Relaxed structures from a DFT study of Gd on W's site in WS2 (P63/mmc)

They can include metastable forms and reference structures, such as a clean host or a free molecule. Learned potentials proposed many of the starting structures, and made any amorphous part.

A periodic cell (GdS36W17, charge -1), relaxed in r2SCAN+rVV10:
54
Lattice="9.5115 0 0 4.7557 8.2372 0 0 0 12.4942" pbc="T T T"
S 1.758 0.819 1.509
S 7.749 0.816 1.498
S 9.513 3.859 1.511
S 7.95 6.419 1.542
S 11.084 6.412 1.548
S 4.754 0.908 1.552
S 3.174 3.667 1.575
S 6.357 3.665 1.576
S 4.762 6.428 1.578
W 3.212 1.807 3.119
W 6.28 1.807 3.119
Gd 9.492 1.816 3.113
W 4.76 4.582 3.118
W 7.929 4.646 3.119
W 11.093 4.626 3.119
W 6.406 7.287 3.117
W 9.508 7.318 3.12
W 12.625 7.281 3.119
S 1.754 0.82 4.725
S 7.754 0.816 4.736
S 4.755 0.907 4.687
S 3.177 3.668 4.662
S 6.356 3.665 4.66
S 9.513 3.853 4.725
S 4.764 6.427 4.658
S 7.948 6.419 4.696
S 11.085 6.41 4.69
S 3.17 1.829 7.809
S 6.34 1.829 7.809
S 9.511 1.829 7.809
S 4.755 4.575 7.81
S 7.925 4.575 7.81
S 11.096 4.575 7.808
S 6.341 7.322 7.811
S 9.512 7.322 7.81
S 12.681 7.322 7.809
W 1.591 0.92 9.37
W 4.761 0.921 9.369
W 7.931 0.92 9.369
W 3.175 3.665 9.369
W 6.346 3.665 9.37
W 9.517 3.666 9.368
W 4.76 6.412 9.368
W 7.931 6.411 9.369
W 11.102 6.411 9.369
S 3.17 1.83 10.93
S 6.34 1.829 10.93
S 9.51 1.831 10.929
S 4.754 4.576 10.929
S 7.926 4.576 10.928
S 11.096 4.577 10.928
S 6.34 7.322 10.929
S 9.512 7.322 10.928
S 12.68 7.322 10.929

A periodic cell (GdS36W17, charge -1, atomic moments summing to 1.7 μB), relaxed in r2SCAN+rVV10:
54
Lattice="9.5115 0 0 4.7557 8.2372 0 0 0 12.4942" pbc="T T T"
S 1.766 0.816 1.492
S 7.769 0.828 1.494
S 4.771 0.896 1.526
S 9.514 3.872 1.494
S 7.946 6.422 1.532
S 11.085 6.435 1.529
S 3.142 3.647 1.589
S 6.351 3.664 1.58
S 4.76 6.415 1.579
W 3.247 1.766 3.12
W 6.279 1.799 3.119
Gd 9.516 1.832 3.118
W 4.742 4.567 3.119
W 7.912 4.655 3.12
W 11.079 4.675 3.119
W 6.398 7.271 3.119
W 9.511 7.323 3.12
W 12.629 7.285 3.119
S 1.766 0.816 4.745
S 7.771 0.827 4.744
S 4.771 0.895 4.714
S 3.143 3.647 4.65
S 6.351 3.663 4.658
S 9.514 3.87 4.745
S 4.761 6.414 4.659
S 7.946 6.421 4.707
S 11.086 6.434 4.71
S 3.17 1.829 7.809
S 6.34 1.83 7.809
S 9.511 1.83 7.808
S 4.754 4.575 7.808
S 7.924 4.575 7.809
S 11.096 4.575 7.808
S 6.339 7.321 7.81
S 9.51 7.322 7.81
S 12.681 7.322 7.808
W 1.59 0.92 9.368
W 4.76 0.921 9.369
W 7.932 0.92 9.368
W 3.175 3.665 9.368
W 6.344 3.665 9.368
W 9.516 3.665 9.368
W 4.759 6.41 9.368
W 7.93 6.411 9.368
W 11.102 6.411 9.367
S 3.169 1.83 10.928
S 6.341 1.829 10.928
S 9.51 1.83 10.928
S 4.754 4.575 10.928
S 7.925 4.575 10.926
S 11.096 4.576 10.927
S 6.339 7.321 10.927
S 9.511 7.321 10.926
S 12.681 7.321 10.927

A periodic cell (GdS36W17, charge +1, atomic moments summing to 1.7 μB), relaxed in r2SCAN+rVV10:
54
Lattice="9.5115 0 0 4.7557 8.2372 0 0 0 12.4942" pbc="T T T"
S 1.766 0.809 1.504
S 7.756 0.816 1.503
S 4.764 0.898 1.531
S 9.511 3.875 1.508
S 7.957 6.422 1.527
S 11.079 6.423 1.529
S 3.156 3.652 1.585
S 6.36 3.658 1.583
S 4.761 6.425 1.579
W 3.239 1.78 3.119
W 6.269 1.792 3.125
Gd 9.508 1.826 3.118
W 4.753 4.575 3.119
W 7.917 4.669 3.123
W 11.087 4.663 3.12
W 6.414 7.267 3.115
W 9.511 7.323 3.119
W 12.613 7.277 3.114
S 1.768 0.811 4.732
S 7.754 0.82 4.735
S 4.76 0.897 4.71
S 3.154 3.657 4.653
S 6.358 3.661 4.659
S 9.509 3.874 4.732
S 4.76 6.427 4.655
S 7.953 6.43 4.712
S 11.083 6.427 4.708
S 3.171 1.827 7.814
S 6.339 1.827 7.814
S 9.511 1.828 7.812
S 4.755 4.573 7.814
S 7.926 4.574 7.813
S 11.095 4.573 7.811
S 6.34 7.32 7.814
S 9.51 7.322 7.815
S 12.681 7.321 7.812
W 1.591 0.92 9.369
W 4.761 0.921 9.37
W 7.932 0.921 9.368
W 3.175 3.666 9.368
W 6.347 3.666 9.368
W 9.517 3.666 9.367
W 4.761 6.413 9.368
W 7.931 6.411 9.368
W 11.103 6.411 9.366
S 3.167 1.83 10.925
S 6.341 1.83 10.924
S 9.509 1.831 10.924
S 4.753 4.577 10.922
S 7.925 4.576 10.921
S 11.094 4.577 10.922
S 6.339 7.322 10.923
S 9.511 7.321 10.922
S 12.678 7.322 10.922

A periodic cell (GdS36W17, atomic moments summing to 0.8 μB), relaxed in r2SCAN+rVV10:
54
Lattice="9.5115 0 0 4.7557 8.2372 0 0 0 12.4942" pbc="T T T"
S 1.773 0.808 1.511
S 7.779 0.825 1.511
S 4.777 0.903 1.542
S 9.52 3.855 1.515
S 7.969 6.415 1.522
S 11.093 6.423 1.538
S 3.165 3.652 1.585
S 6.36 3.666 1.577
S 4.775 6.429 1.58
W 3.245 1.781 3.121
W 6.297 1.809 3.119
Gd 9.524 1.817 3.139
W 4.754 4.578 3.119
W 7.923 4.653 3.12
W 11.086 4.655 3.119
W 6.436 7.26 3.118
W 9.516 7.317 3.118
W 12.633 7.285 3.119
S 1.788 0.799 4.74
S 7.765 0.816 4.74
S 4.778 0.901 4.696
S 3.165 3.653 4.653
S 6.358 3.666 4.662
S 9.521 3.871 4.735
S 4.776 6.429 4.656
S 7.969 6.415 4.714
S 11.093 6.424 4.697
S 3.171 1.828 7.81
S 6.34 1.829 7.81
S 9.511 1.829 7.809
S 4.753 4.574 7.81
S 7.925 4.574 7.809
S 11.096 4.575 7.808
S 6.341 7.322 7.812
S 9.511 7.323 7.811
S 12.68 7.322 7.809
W 1.591 0.921 9.369
W 4.76 0.921 9.369
W 7.931 0.921 9.367
W 3.175 3.666 9.368
W 6.346 3.666 9.368
W 9.517 3.666 9.366
W 4.76 6.412 9.367
W 7.931 6.412 9.368
W 11.102 6.411 9.367
S 3.168 1.831 10.928
S 6.34 1.83 10.926
S 9.51 1.832 10.925
S 4.753 4.577 10.925
S 7.926 4.577 10.923
S 11.094 4.578 10.925
S 6.339 7.323 10.925
S 9.512 7.322 10.925
S 12.679 7.323 10.925

A periodic cell (GdS36W17, atomic moments summing to 2.6 μB), relaxed in r2SCAN+rVV10:
54
Lattice="9.5115 0 0 4.7557 8.2372 0 0 0 12.4942" pbc="T T T"
S 1.762 0.817 1.492
S 7.76 0.821 1.492
S 4.764 0.897 1.525
S 9.514 3.866 1.493
S 7.953 6.422 1.534
S 11.079 6.425 1.526
S 3.159 3.655 1.585
S 6.356 3.658 1.582
S 4.76 6.425 1.58
W 3.242 1.783 3.12
W 6.265 1.792 3.123
Gd 9.508 1.827 3.118
W 4.754 4.576 3.119
W 7.921 4.656 3.121
W 11.091 4.661 3.119
W 6.408 7.277 3.117
W 9.514 7.326 3.12
W 12.61 7.277 3.115
S 1.762 0.818 4.746
S 7.76 0.823 4.746
S 4.761 0.896 4.716
S 3.157 3.658 4.654
S 6.356 3.659 4.659
S 9.513 3.864 4.745
S 4.758 6.426 4.657
S 7.951 6.425 4.705
S 11.082 6.427 4.712
S 3.171 1.829 7.811
S 6.339 1.828 7.811
S 9.511 1.829 7.809
S 4.755 4.574 7.81
S 7.925 4.575 7.811
S 11.095 4.574 7.809
S 6.34 7.321 7.811
S 9.509 7.322 7.812
S 12.682 7.322 7.81
W 1.59 0.92 9.368
W 4.761 0.921 9.37
W 7.932 0.921 9.368
W 3.176 3.666 9.368
W 6.345 3.665 9.368
W 9.517 3.666 9.368
W 4.76 6.411 9.368
W 7.93 6.411 9.368
W 11.102 6.411 9.366
S 3.168 1.83 10.927
S 6.341 1.83 10.926
S 9.51 1.831 10.927
S 4.754 4.577 10.926
S 7.924 4.575 10.924
S 11.096 4.577 10.924
S 6.339 7.322 10.925
S 9.51 7.32 10.924
S 12.68 7.322 10.924

A periodic cell (GdS36W17, charge -3), relaxed in r2SCAN+rVV10:
54
Lattice="9.5115 0 0 4.7557 8.2372 0 0 0 12.4942" pbc="T T T"
S 1.745 0.835 1.478
S 7.77 0.829 1.472
S 4.76 0.907 1.533
S 9.518 3.84 1.478
S 11.089 6.419 1.538
S 3.17 3.663 1.579
S 6.35 3.665 1.575
S 4.762 6.42 1.579
S 7.941 6.418 1.555
W 3.22 1.797 3.119
W 6.281 1.806 3.118
Gd 9.5 1.82 3.117
W 4.756 4.579 3.119
W 7.928 4.624 3.117
W 11.09 4.633 3.118
W 6.384 7.298 3.12
W 9.513 7.325 3.119
W 12.631 7.285 3.12
S 4.761 0.906 4.705
S 3.17 3.664 4.658
S 6.352 3.665 4.658
S 4.761 6.418 4.662
S 7.941 6.416 4.683
S 11.089 6.417 4.7
S 1.743 0.835 4.76
S 7.772 0.829 4.764
S 9.518 3.838 4.757
S 3.171 1.83 7.805
S 6.34 1.83 7.805
S 9.511 1.831 7.804
S 4.755 4.577 7.802
S 7.924 4.575 7.806
S 11.096 4.577 7.805
S 6.338 7.322 7.807
S 9.51 7.322 7.806
S 12.681 7.324 7.804
W 1.59 0.92 9.368
W 4.761 0.92 9.37
W 7.931 0.92 9.369
W 3.177 3.666 9.369
W 6.343 3.664 9.368
W 9.517 3.666 9.369
W 4.758 6.409 9.369
W 7.929 6.41 9.369
W 11.102 6.411 9.368
S 3.17 1.829 10.933
S 6.342 1.828 10.934
S 9.511 1.83 10.933
S 4.756 4.575 10.936
S 7.924 4.574 10.93
S 11.097 4.576 10.931
S 6.339 7.321 10.931
S 9.511 7.32 10.932
S 12.682 7.322 10.932

A periodic cell (GdS36W17, charge -2, atomic moments summing to 0.8 μB), relaxed in r2SCAN+rVV10:
54
Lattice="9.5115 0 0 4.7557 8.2372 0 0 0 12.4942" pbc="T T T"
S 1.75 0.827 1.493
S 7.758 0.822 1.486
S 4.755 0.908 1.543
S 9.515 3.849 1.496
S 7.946 6.419 1.547
S 11.085 6.414 1.544
S 3.174 3.666 1.577
S 6.355 3.665 1.577
S 4.763 6.424 1.578
W 3.215 1.805 3.119
W 6.281 1.806 3.119
Gd 9.496 1.817 3.117
W 4.759 4.581 3.119
W 7.928 4.637 3.119
W 11.094 4.628 3.119
W 6.396 7.291 3.119
W 9.51 7.321 3.119
W 12.628 7.282 3.119
S 1.749 0.827 4.743
S 4.756 0.907 4.696
S 3.175 3.666 4.661
S 6.355 3.664 4.66
S 9.515 3.846 4.742
S 4.763 6.423 4.66
S 7.946 6.419 4.691
S 11.087 6.413 4.695
S 7.76 0.821 4.75
S 3.17 1.83 7.807
S 6.34 1.83 7.807
S 9.511 1.83 7.806
S 4.755 4.576 7.806
S 7.925 4.575 7.808
S 11.096 4.576 7.806
S 6.34 7.322 7.808
S 9.511 7.322 7.808
S 12.681 7.323 7.806
W 1.59 0.92 9.369
W 4.76 0.921 9.369
W 7.931 0.92 9.369
W 3.176 3.665 9.368
W 6.345 3.665 9.369
W 9.517 3.666 9.368
W 4.76 6.41 9.368
W 7.93 6.411 9.368
W 11.102 6.411 9.368
S 3.17 1.83 10.931
S 6.341 1.829 10.931
S 9.511 1.83 10.931
S 4.755 4.575 10.931
S 7.925 4.575 10.929
S 11.096 4.576 10.929
S 6.34 7.321 10.93
S 9.511 7.321 10.929
S 12.681 7.322 10.93

A periodic cell (GdS76W37, charge -1), relaxed in r2SCAN+rVV10:
114
Lattice="-11.0967 -8.2372 0 -12.6819 5.4914 0 -6.341 0 -12.4942" pbc="T T T"
S -15.644 -7.437 -10.974
S -17.437 -4.332 -10.97
S -8.133 0.796 -10.972
S -23.74 -4.585 -10.938
S -20.579 -4.586 -10.911
S -14.288 -4.591 -10.911
S -25.276 -1.86 -10.938
S -12.709 -1.854 -10.939
S -9.583 -1.887 -10.941
S -22.161 -1.833 -10.936
S -19.038 -1.733 -10.939
S -15.84 -1.743 -10.94
S -23.797 0.893 -10.936
S -20.62 0.948 -10.937
S -14.265 0.917 -10.946
S -11.176 0.885 -10.938
S -17.444 0.956 -10.938
S -15.783 3.612 -10.938
S -19.024 3.692 -10.912
W -14.162 -6.455 -9.372
Gd -17.432 -6.406 -9.375
W -25.309 -3.685 -9.372
W -22.158 -3.668 -9.372
W -12.703 -3.681 -9.372
W -19.027 -3.538 -9.372
W -15.843 -3.545 -9.372
W -8.023 -0.979 -9.373
W -23.737 -0.93 -9.372
W -20.613 -0.867 -9.372
W -17.438 -0.855 -9.372
W -14.261 -0.888 -9.372
W -11.145 -0.946 -9.372
W -22.229 1.809 -9.372
W -15.83 1.815 -9.372
W -12.705 1.826 -9.372
W -9.611 1.781 -9.373
W -19.029 1.866 -9.373
W -17.344 4.518 -9.373
S -15.645 -7.436 -7.773
S -20.578 -4.586 -7.834
S -14.288 -4.591 -7.833
S -11.114 -4.598 -7.807
S -17.436 -4.336 -7.776
S -25.276 -1.86 -7.806
S -12.709 -1.854 -7.804
S -9.582 -1.886 -7.804
S -22.161 -1.833 -7.808
S -19.038 -1.734 -7.805
S -15.84 -1.744 -7.804
S -8.131 0.797 -7.776
S -20.619 0.949 -7.808
S -14.265 0.917 -7.798
S -11.174 0.885 -7.806
S -17.444 0.956 -7.807
S -15.784 3.613 -7.807
S -19.024 3.692 -7.834
S -12.643 3.652 -7.805
S -17.437 -6.406 -4.692
S -14.264 -6.407 -4.686
S -11.096 -6.406 -4.68
S -22.192 -3.659 -4.684
S -19.024 -3.659 -4.687
S -15.85 -3.66 -4.687
S -12.681 -3.662 -4.683
S -9.513 -3.662 -4.683
S -20.609 -0.914 -4.684
S -17.437 -0.916 -4.687
S -14.266 -0.915 -4.685
S -11.096 -0.915 -4.685
S -7.926 -0.917 -4.688
S -4.754 -0.917 -4.688
S -19.023 1.832 -4.687
S -15.852 1.831 -4.685
S -12.682 1.832 -4.684
S -9.514 1.832 -4.688
S -14.267 4.578 -4.684
W -12.682 -7.322 -3.12
W -20.608 -4.575 -3.125
W -17.437 -4.575 -3.128
W -14.267 -4.577 -3.124
W -11.097 -4.576 -3.119
W -7.925 -4.575 -3.124
W -22.192 -1.83 -3.119
W -19.022 -1.83 -3.125
W -15.852 -1.831 -3.125
W -12.682 -1.83 -3.123
W -9.511 -1.83 -3.124
W -6.34 -1.83 -3.125
W -17.438 0.915 -3.126
W -14.267 0.915 -3.123
W -11.097 0.916 -3.123
W -7.926 0.916 -3.13
W -4.755 0.915 -3.128
W -15.852 3.661 -3.124
W -12.682 3.662 -3.123
S -14.27 -6.407 -1.562
S -11.096 -6.407 -1.556
S -22.192 -3.662 -1.561
S -19.022 -3.661 -1.564
S -15.852 -3.662 -1.564
S -12.683 -3.659 -1.56
S -9.509 -3.659 -1.561
S -6.34 -3.661 -1.563
S -20.605 -0.914 -1.561
S -17.436 -0.915 -1.564
S -14.268 -0.915 -1.563
S -11.096 -0.915 -1.562
S -7.925 -0.913 -1.566
S -4.755 -0.914 -1.564
S -15.853 1.83 -1.563
S -12.682 1.832 -1.562
S -9.51 1.831 -1.565
S -6.341 1.831 -1.568
S -14.268 4.574 -1.56

A periodic cell (GdS76W37, atomic moments summing to 0.9 μB), relaxed in r2SCAN+rVV10:
114
Lattice="-11.0967 -8.2372 0 -12.6819 5.4914 0 -6.341 0 -12.4942" pbc="T T T"
S -15.626 -7.449 -10.973
S -17.433 -4.346 -10.969
S -8.116 0.799 -10.968
S -23.732 -4.592 -10.939
S -20.579 -4.586 -10.915
S -14.296 -4.606 -10.903
S -25.259 -1.871 -10.946
S -12.705 -1.862 -10.942
S -9.581 -1.891 -10.942
S -22.152 -1.834 -10.938
S -19.031 -1.744 -10.938
S -15.839 -1.744 -10.946
S -23.795 0.892 -10.938
S -20.612 0.946 -10.942
S -14.26 0.91 -10.945
S -11.163 0.881 -10.94
S -17.444 0.953 -10.94
S -15.769 3.602 -10.949
S -19.015 3.701 -10.904
W -14.127 -6.479 -9.37
Gd -17.414 -6.414 -9.362
W -25.303 -3.692 -9.372
W -22.155 -3.669 -9.372
W -12.702 -3.685 -9.372
W -19.032 -3.552 -9.37
W -15.856 -3.533 -9.37
W -11.144 -0.95 -9.372
W -8.037 -0.974 -9.371
W -23.729 -0.933 -9.372
W -20.605 -0.867 -9.372
W -17.432 -0.857 -9.372
W -14.255 -0.899 -9.372
W -22.219 1.801 -9.372
W -15.83 1.812 -9.372
W -12.697 1.819 -9.372
W -9.603 1.788 -9.37
W -19.029 1.862 -9.372
W -17.311 4.496 -9.37
S -15.62 -7.452 -7.763
S -20.58 -4.586 -7.827
S -14.294 -4.605 -7.838
S -11.112 -4.6 -7.807
S -17.433 -4.34 -7.767
S -25.257 -1.871 -7.796
S -12.705 -1.862 -7.802
S -9.582 -1.892 -7.801
S -22.152 -1.833 -7.807
S -19.032 -1.742 -7.805
S -15.838 -1.742 -7.797
S -8.122 0.795 -7.769
S -20.612 0.946 -7.803
S -14.26 0.91 -7.8
S -11.165 0.881 -7.803
S -17.444 0.953 -7.804
S -15.767 3.6 -7.794
S -12.636 3.645 -7.805
S -19.015 3.7 -7.838
S -17.436 -6.406 -4.692
S -14.263 -6.406 -4.684
S -11.096 -6.406 -4.678
S -22.193 -3.659 -4.683
S -19.024 -3.659 -4.687
S -15.85 -3.66 -4.686
S -12.681 -3.662 -4.683
S -9.513 -3.662 -4.682
S -20.61 -0.914 -4.683
S -17.437 -0.915 -4.686
S -14.266 -0.915 -4.684
S -11.096 -0.915 -4.684
S -7.927 -0.917 -4.687
S -4.754 -0.917 -4.686
S -19.024 1.832 -4.684
S -15.852 1.83 -4.683
S -12.682 1.832 -4.683
S -9.513 1.831 -4.687
S -14.266 4.578 -4.682
W -12.682 -7.321 -3.118
W -20.607 -4.576 -3.125
W -17.437 -4.575 -3.129
W -14.267 -4.576 -3.123
W -11.096 -4.575 -3.118
W -7.926 -4.576 -3.122
W -22.192 -1.83 -3.119
W -19.023 -1.83 -3.124
W -15.852 -1.83 -3.124
W -12.681 -1.83 -3.123
W -9.511 -1.83 -3.123
W -6.34 -1.83 -3.124
W -17.438 0.915 -3.124
W -14.267 0.916 -3.123
W -11.096 0.916 -3.124
W -7.926 0.915 -3.129
W -4.754 0.915 -3.128
W -15.852 3.661 -3.123
W -12.681 3.662 -3.122
S -14.27 -6.406 -1.562
S -11.096 -6.406 -1.555
S -22.191 -3.663 -1.561
S -19.021 -3.661 -1.565
S -15.853 -3.661 -1.564
S -12.683 -3.659 -1.56
S -9.51 -3.659 -1.56
S -6.341 -3.661 -1.563
S -20.605 -0.914 -1.561
S -17.437 -0.915 -1.564
S -14.267 -0.915 -1.563
S -11.096 -0.915 -1.562
S -7.925 -0.913 -1.565
S -4.755 -0.913 -1.564
S -15.853 1.83 -1.563
S -12.681 1.832 -1.562
S -9.509 1.83 -1.566
S -6.341 1.831 -1.569
S -14.267 4.575 -1.56

A periodic cell (GdS76W37, charge -3), relaxed in r2SCAN+rVV10:
114
Lattice="-11.0967 -8.2372 0 -12.6819 5.4914 0 -6.341 0 -12.4942" pbc="T T T"
S -15.671 -7.423 -11.006
S -17.437 -4.365 -11.008
S -8.107 0.811 -11.008
S -23.752 -4.585 -10.936
S -20.589 -4.582 -10.913
S -14.283 -4.587 -10.913
S -25.303 -1.853 -10.94
S -9.563 -1.87 -10.941
S -22.169 -1.832 -10.935
S -19.033 -1.765 -10.94
S -15.845 -1.77 -10.943
S -12.703 -1.847 -10.936
S -23.793 0.898 -10.934
S -20.617 0.94 -10.935
S -17.44 0.944 -10.935
S -14.266 0.917 -10.942
S -11.151 0.892 -10.941
S -15.803 3.628 -10.941
S -19.025 3.682 -10.912
Gd -17.439 -6.405 -9.372
W -14.183 -6.439 -9.372
W -25.327 -3.678 -9.372
W -22.172 -3.665 -9.372
W -12.696 -3.674 -9.372
W -19.035 -3.571 -9.372
W -15.839 -3.57 -9.372
W -7.999 -0.972 -9.372
W -23.75 -0.932 -9.372
W -20.606 -0.879 -9.372
W -17.437 -0.874 -9.372
W -14.269 -0.894 -9.372
W -11.131 -0.937 -9.372
W -22.223 1.818 -9.372
W -15.832 1.825 -9.372
W -12.697 1.821 -9.372
W -9.593 1.8 -9.372
W -19.027 1.853 -9.372
W -17.367 4.524 -9.372
S -20.589 -4.582 -7.831
S -14.283 -4.586 -7.831
S -11.111 -4.594 -7.809
S -25.302 -1.852 -7.804
S -9.563 -1.869 -7.802
S -22.168 -1.832 -7.809
S -19.032 -1.765 -7.804
S -15.845 -1.769 -7.802
S -12.703 -1.846 -7.808
S -20.617 0.94 -7.809
S -17.44 0.944 -7.809
S -14.266 0.917 -7.802
S -11.15 0.893 -7.803
S -15.803 3.628 -7.803
S -19.024 3.682 -7.832
S -12.655 3.653 -7.808
S -15.672 -7.423 -7.738
S -17.436 -4.365 -7.737
S -8.107 0.811 -7.736
S -17.437 -6.406 -4.695
S -14.264 -6.406 -4.687
S -11.096 -6.406 -4.68
S -22.193 -3.659 -4.685
S -19.026 -3.66 -4.688
S -15.85 -3.66 -4.689
S -12.68 -3.661 -4.685
S -9.513 -3.662 -4.684
S -20.61 -0.916 -4.684
S -17.438 -0.915 -4.687
S -14.266 -0.915 -4.686
S -11.096 -0.916 -4.687
S -7.925 -0.918 -4.688
S -4.755 -0.916 -4.688
S -19.023 1.831 -4.687
S -15.852 1.831 -4.685
S -12.682 1.832 -4.687
S -9.512 1.833 -4.689
S -14.267 4.579 -4.685
W -12.682 -7.321 -3.119
W -20.609 -4.575 -3.122
W -17.437 -4.575 -3.13
W -14.267 -4.575 -3.124
W -11.097 -4.576 -3.118
W -7.926 -4.576 -3.124
W -22.193 -1.83 -3.118
W -19.023 -1.83 -3.124
W -15.852 -1.831 -3.126
W -12.681 -1.831 -3.123
W -9.51 -1.831 -3.124
W -6.339 -1.83 -3.124
W -17.438 0.916 -3.124
W -14.266 0.916 -3.124
W -11.096 0.916 -3.126
W -7.925 0.915 -3.13
W -4.755 0.916 -3.129
W -15.852 3.662 -3.124
W -12.682 3.661 -3.124
S -14.269 -6.405 -1.561
S -11.097 -6.406 -1.554
S -22.194 -3.663 -1.559
S -19.021 -3.661 -1.563
S -15.853 -3.661 -1.563
S -12.684 -3.66 -1.56
S -9.509 -3.66 -1.56
S -6.34 -3.661 -1.561
S -20.606 -0.914 -1.559
S -17.436 -0.915 -1.563
S -14.267 -0.915 -1.563
S -11.095 -0.914 -1.562
S -7.925 -0.913 -1.564
S -4.754 -0.913 -1.562
S -15.851 1.831 -1.562
S -12.68 1.831 -1.561
S -9.509 1.829 -1.565
S -6.341 1.831 -1.568
S -14.266 4.575 -1.56

A periodic cell (GdS76W37, charge -2, atomic moments summing to 0.8 μB), relaxed in r2SCAN+rVV10:
114
Lattice="-11.0967 -8.2372 0 -12.6819 5.4914 0 -6.341 0 -12.4942" pbc="T T T"
S -15.656 -7.431 -10.989
S -17.437 -4.347 -10.987
S -8.121 0.803 -10.987
S -23.745 -4.585 -10.937
S -20.583 -4.584 -10.911
S -14.285 -4.589 -10.912
S -25.289 -1.856 -10.939
S -9.572 -1.878 -10.94
S -22.164 -1.832 -10.935
S -15.842 -1.756 -10.941
S -12.705 -1.85 -10.937
S -19.035 -1.748 -10.939
S -23.794 0.895 -10.935
S -20.618 0.944 -10.935
S -17.441 0.95 -10.936
S -14.265 0.917 -10.944
S -11.163 0.889 -10.939
S -15.793 3.62 -10.939
S -19.023 3.686 -10.912
Gd -17.433 -6.406 -9.372
W -14.172 -6.447 -9.372
W -25.317 -3.681 -9.371
W -22.165 -3.666 -9.371
W -12.698 -3.677 -9.371
W -19.029 -3.553 -9.371
W -15.84 -3.558 -9.372
W -8.009 -0.975 -9.372
W -23.742 -0.931 -9.371
W -20.609 -0.872 -9.371
W -17.437 -0.864 -9.372
W -14.264 -0.891 -9.371
W -11.137 -0.941 -9.371
W -22.226 1.813 -9.371
W -15.83 1.82 -9.372
W -12.701 1.824 -9.371
W -9.601 1.79 -9.372
W -19.027 1.859 -9.372
W -17.355 4.52 -9.372
S -15.656 -7.431 -7.755
S -20.583 -4.584 -7.831
S -14.284 -4.588 -7.831
S -11.112 -4.596 -7.808
S -17.436 -4.348 -7.757
S -25.289 -1.856 -7.804
S -9.571 -1.877 -7.803
S -22.164 -1.832 -7.808
S -15.842 -1.756 -7.802
S -12.705 -1.85 -7.806
S -19.034 -1.748 -7.804
S -8.12 0.804 -7.756
S -20.617 0.945 -7.808
S -14.265 0.917 -7.799
S -11.162 0.889 -7.804
S -17.441 0.95 -7.807
S -15.793 3.621 -7.804
S -19.023 3.687 -7.832
S -12.648 3.653 -7.806
S -17.437 -6.406 -4.693
S -14.264 -6.406 -4.686
S -11.096 -6.406 -4.68
S -22.193 -3.659 -4.684
S -19.025 -3.659 -4.687
S -15.85 -3.66 -4.687
S -12.681 -3.662 -4.684
S -9.513 -3.662 -4.683
S -20.609 -0.915 -4.684
S -17.438 -0.915 -4.686
S -14.266 -0.915 -4.685
S -11.096 -0.915 -4.686
S -7.926 -0.917 -4.688
S -4.755 -0.917 -4.687
S -19.023 1.831 -4.686
S -15.852 1.831 -4.685
S -12.682 1.832 -4.685
S -9.513 1.833 -4.688
S -14.267 4.578 -4.684
W -12.682 -7.322 -3.119
W -20.608 -4.575 -3.124
W -17.437 -4.575 -3.129
W -14.267 -4.576 -3.124
W -11.097 -4.576 -3.118
W -7.926 -4.576 -3.124
W -22.193 -1.83 -3.119
W -19.023 -1.83 -3.124
W -15.852 -1.831 -3.125
W -12.681 -1.83 -3.123
W -9.511 -1.83 -3.124
W -6.34 -1.83 -3.124
W -17.438 0.915 -3.125
W -14.267 0.916 -3.124
W -11.097 0.916 -3.124
W -7.926 0.915 -3.13
W -4.755 0.916 -3.128
W -15.852 3.661 -3.124
W -12.682 3.662 -3.124
S -14.27 -6.406 -1.561
S -11.096 -6.406 -1.555
S -22.193 -3.663 -1.56
S -19.021 -3.661 -1.563
S -15.853 -3.661 -1.563
S -12.684 -3.66 -1.56
S -9.509 -3.66 -1.56
S -6.34 -3.661 -1.561
S -20.605 -0.914 -1.56
S -17.436 -0.915 -1.563
S -14.267 -0.915 -1.562
S -11.096 -0.915 -1.562
S -7.925 -0.913 -1.565
S -4.755 -0.914 -1.563
S -15.852 1.83 -1.563
S -12.681 1.831 -1.561
S -9.51 1.83 -1.565
S -6.341 1.831 -1.568
S -14.267 4.575 -1.56

A periodic cell (GdS36W17, charge +1, net moment 2 μB), relaxed in HSE06:
54
Lattice="9.5115 0 0 4.7557 8.2372 0 0 0 12.4942" pbc="T T T"
S 1.771 0.805 1.513
S 7.749 0.812 1.513
S 4.761 0.896 1.541
S 9.509 3.882 1.516
S 7.957 6.423 1.535
S 11.077 6.423 1.539
S 3.155 3.651 1.597
S 6.36 3.654 1.597
S 4.759 6.426 1.593
W 3.243 1.776 3.12
W 6.262 1.784 3.124
Gd 9.51 1.828 3.119
W 4.756 4.576 3.119
W 7.918 4.679 3.122
W 11.086 4.669 3.12
W 6.423 7.263 3.116
W 9.511 7.324 3.12
W 12.604 7.275 3.114
S 3.152 3.655 4.642
S 6.36 3.657 4.646
S 4.758 6.428 4.643
S 1.772 0.806 4.724
S 7.748 0.815 4.726
S 4.758 0.895 4.701
S 9.508 3.881 4.724
S 7.953 6.429 4.704
S 11.08 6.425 4.698
S 3.172 1.828 7.824
S 6.34 1.828 7.824
S 9.512 1.829 7.822
S 4.756 4.574 7.823
S 7.926 4.575 7.823
S 11.096 4.574 7.821
S 6.341 7.321 7.824
S 9.511 7.323 7.824
S 12.683 7.322 7.822
W 1.591 0.92 9.369
W 4.761 0.92 9.37
W 7.932 0.92 9.368
W 3.175 3.666 9.368
W 6.347 3.666 9.368
W 9.517 3.666 9.367
W 4.761 6.412 9.368
W 7.931 6.412 9.368
W 11.102 6.412 9.366
S 3.168 1.831 10.914
S 6.342 1.831 10.914
S 9.51 1.832 10.914
S 4.754 4.578 10.913
S 7.926 4.577 10.911
S 11.096 4.579 10.911
S 6.34 7.323 10.913
S 9.512 7.321 10.912
S 12.68 7.323 10.912
